Crystal record: LuNiAs (Cmcm)

The starting structure is that of LuCoGe (Pnma), with Co replaced by Ni, and Ge replaced by As.

VASP relaxed the atoms and the lattice in PBE, with PBE PAW potentials (Ni_pv, As, Lu_3), a 520 eV cutoff, Gaussian smearing of 0.1 eV and 4×7×4 k-points along the computed cell's own vectors. The spins are collinear and spin–orbit coupling is left out, so no moment has an orbital part. An atom's moment is the part within a sphere round it, so the atoms' moments needn't add up to the cell's.

Computing times, on virtual CPUs of a shared server
Method | k-points | Work | Runs | Total CPU time
PBE (VASP) | 4×7×4 | 1 cell of 12 atoms, relaxed | 5 | 5.5 h
A total includes any relaxation, mostly from another method's geometry, and further runs for band edges, spin states, other properties or references, whose cells and meshes can differ.

The relaxed crystal lies within 0.1 Å of the higher symmetry P63/mmc. In a test of crystals so near a higher symmetry, about one in twenty had stopped over 1 meV per atom short of its minimum. The PBE formation energy is against the pure elements, each relaxed by the same method, and has no fitted corrections. In a test on known compounds, such values lay typically 0.05 eV per atom from measured enthalpies, and over 0.18 in one case of ten. It doesn't show whether the crystal is stable against other compounds.

The crystal is orthorhombic (Cmcm). Its 12-atom cell in JSON:
{"lattice_angstrom": [[7.4387, 0.0, 0.0], [0.0, 4.0273, 0.0], [0.0, 0.0, 6.9553]], "species": ["Ni", "Ni", "Ni", "Ni", "As", "As", "As", "As", "Lu", "Lu", "Lu", "Lu"], "fractional": [[0.75, 0.25, 0.4177], [0.25, 0.25, 0.0823], [0.25, 0.75, 0.5823], [0.75, 0.75, 0.9177], [0.25, 0.25, 0.4164], [0.75, 0.25, 0.0836], [0.75, 0.75, 0.5836], [0.25, 0.75, 0.9164], [0.0, 0.25, 0.75], [0.5, 0.25, 0.75], [0.0, 0.75, 0.25], [0.5, 0.75, 0.25]]}

Spin moments in μB, in the same order of atoms:
PBE: 0.00 0.00 0.00 0.00 0.00 0.00 0.00 0.00 0.00 0.00 0.00 0.00

Net spin moment of the 12-atom cell: PBE gives 0.00 μB
Formation energy: PBE gives −1.000 eV/atom
Volume: PBE gives 17.36 Å³ per atom

In PBE the state given has no atom with a moment of 0.1 μB or more, and no gap or one of under 0.1 eV. Its spins started with sizes of 1.5 μB on Ni. The crystal was first relaxed from a start with parallel spins, and two other patterns of signs were then tried at that geometry. Both ended with much the same moments as the first. An order that wasn't tried may lie lower. The relaxation kept the symmetry of the atoms and their starting spins. Any distortions of under 0.02 Å were then averaged out. The crystal started in the space group Pnma and ended in Cmcm.